Relaxed structures: CdTe

In CdTe, a fraction x of the Cd atoms was replaced by Be. Every composition used one cell of 8 atoms with 4 of these sites, and the atoms and the lattice relaxed.

CdTe (Cmc21), relaxed in r2SCAN (VASP):
{"group": "Cmc2_1", "cell": {"a": 4.634, "b": 8.02, "c": 7.597}, "sites": [["Cd", "4a", 0, 0.1666, 0], ["Te", "4a", 0, 0.1668, 0.6257]]}

CdTe (Cmc21), relaxed in LDA (GPAW):
{"group": "Cmc2_1", "cell": {"a": 4.513, "b": 7.807, "c": 7.405}, "sites": [["Cd", "4a", 0, 0.3334, 0.4999], ["Te", "4a", 0, 0.3331, 0.1258]]}

BeCd3Te4 (Cm), relaxed in r2SCAN (VASP):
{"group": "Cm", "cell": {"a": 16.593, "b": 4.449, "c": 7.757, "beta": 117.21}, "sites": [["Be", "2a", 0.0011, 0, 0.3414], ["Cd", "2a", 0.2444, 0.5, 0.4105], ["Cd", "2a", 0.2608, 0, 0.9227], ["Cd", "2a", 0.4971, 0, 0.8298], ["Te", "2a", 0.1702, 0, 0.51], ["Te", "2a", 0.1869, 0.5, 0.0138], ["Te", "2a", 0.4365, 0.5, 0.5754], ["Te", "2a", 0.4516, 0, 0.1451]]}

BeCd3Te4 (Cm), relaxed in PBEsol (VASP):
{"group": "Cm", "cell": {"a": 16.43, "b": 4.405, "c": 7.676, "beta": 117.21}, "sites": [["Be", "2a", 0.0007, 0, 0.3399], ["Cd", "2a", 0.2442, 0.5, 0.4109], ["Cd", "2a", 0.2615, 0, 0.9237], ["Cd", "2a", 0.4969, 0, 0.829], ["Te", "2a", 0.1701, 0, 0.5108], ["Te", "2a", 0.1868, 0.5, 0.0136], ["Te", "2a", 0.4362, 0.5, 0.5746], ["Te", "2a", 0.4523, 0, 0.146]]}

BeCd3Te4 (Cm), relaxed in LDA (GPAW):
{"group": "Cm", "cell": {"a": 16.194, "b": 4.344, "c": 7.559, "beta": 117.22}, "sites": [["Be", "2a", 0.0005, 0, 0.3392], ["Cd", "2a", 0.2448, 0.5, 0.4118], ["Cd", "2a", 0.2608, 0, 0.9228], ["Cd", "2a", 0.497, 0, 0.8296], ["Te", "2a", 0.1707, 0, 0.5107], ["Te", "2a", 0.1869, 0.5, 0.014], ["Te", "2a", 0.4363, 0.5, 0.5763], ["Te", "2a", 0.4515, 0, 0.1441]]}

Be3CdTe4 (Cm), relaxed in r2SCAN (VASP):
{"group": "Cm", "cell": {"a": 15.477, "b": 4.124, "c": 7.23, "beta": 117.09}, "sites": [["Be", "2a", 0.0065, 0.5, 0.1716], ["Be", "2a", 0.2489, 0, 0.5869], ["Be", "2a", 0.4941, 0.5, 0.6593], ["Cd", "2a", 0.2541, 0.5, 0.0871], ["Te", "2a", 0.1714, 0, 0.8127], ["Te", "2a", 0.1862, 0.5, 0.3778], ["Te", "2a", 0.4345, 0, 0.7711], ["Te", "2a", 0.4529, 0.5, 0.2821]]}

Be3CdTe4 (Cm), relaxed in LDA (GPAW):
{"group": "Cm", "cell": {"a": 15.154, "b": 4.041, "c": 7.071, "beta": 117.13}, "sites": [["Be", "2a", 0.0063, 0, 0.3408], ["Be", "2a", 0.2503, 0.5, 0.4128], ["Be", "2a", 0.4939, 0, 0.83], ["Cd", "2a", 0.2459, 0, 0.9124], ["Te", "2a", 0.0473, 0, 0.7181], ["Te", "2a", 0.0654, 0.5, 0.2288], ["Te", "2a", 0.3138, 0, 0.6219], ["Te", "2a", 0.3284, 0.5, 0.1865]]}

BeTe (Cmc21), relaxed in r2SCAN (VASP):
{"group": "Cmc2_1", "cell": {"a": 3.991, "b": 6.907, "c": 6.59}, "sites": [["Be", "4a", 0, 0.3333, 0.4996], ["Te", "4a", 0, 0.3332, 0.1261]]}

BeTe (Cmc21), relaxed in PBEsol (VASP):
{"group": "Cmc2_1", "cell": {"a": 3.955, "b": 6.844, "c": 6.527}, "sites": [["Be", "4a", 0, 0.1667, 0.9996], ["Te", "4a", 0, 0.1668, 0.6261]]}

BeTe (Cmc21), relaxed in LDA (GPAW):
{"group": "Cmc2_1", "cell": {"a": 3.914, "b": 6.773, "c": 6.463}, "sites": [["Be", "4a", 0, 0.1667, 0.9995], ["Te", "4a", 0, 0.1668, 0.6262]]}
